Computed properties of Nb2W2CN3 (Pm)

The starting structure is that of WN (P-6m2), with 1/4 of the N replaced by C and 1/2 of the W replaced by Nb in one ordered arrangement.

We optimised the atoms and lattice with plane-wave r2SCAN in our DFT code, keeping the symmetry. For comparison we relaxed it with the machine-learned potential PET-MAD-S 1.6.

Computing times, on virtual CPUs of a shared Intel Xeon (Granite Rapids) server
Method | k-points | One run
r2SCAN (our DFT code) | 7×12×7 | 3.6 min on 2 CPUs
r2SCAN (VASP) | 7×12×7 | not given
revTPSS (VASP) | 7×12×7 | not given
PET-MAD-S 1.6 | n/a | under 1 s on 1 CPU
One run is the wall time to compute the 8-atom cell from scratch, at fixed geometry with those k-points, plus any analysis of its bands, orbitals and charges, which differs between methods.

The density of states is a broadened average over interpolated bands, and can be 20% or more from the value at the Fermi level itself. The formation energy's elemental references include diamond-cubic C.

data_Nb2W2CN3
_symmetry_space_group_name_H-M 'Pm'
_symmetry_Int_Tables_number 6
_cell_length_a 5.705
_cell_length_b 2.922
_cell_length_c 5.818
_cell_angle_alpha 90
_cell_angle_beta 119.26
_cell_angle_gamma 90
loop_
_atom_site_label
_atom_site_fract_x
_atom_site_fract_y
_atom_site_fract_z
C1 0.0915 0 0.1659
N1 0.3379 0.5 0.6674
N2 0.5778 0 0.1703
N3 0.8267 0.5 0.6627
Nb1 0.7498 0.5 0.9971
Nb2 0.0016 0 0.502
W1 0.2507 0.5 0.0043
W2 0.4973 0 0.4969

At 0 K, PET-MAD-S 1.6 finds no imaginary vibration in a supercell of 16 atoms.

Method | Formation energy (eV/atom) | Volume per atom (Å³) | Bulk modulus (GPa) | Density of states at E_F (states/eV per atom)
r2SCAN | −0.765 | 10.58 | n/a | 0.23
PET-MAD-S 1.6 | −0.718 | 10.63 | 278 | n/a

It has no band gap in r2SCAN, and the states at the Fermi level are mainly W d and Nb d.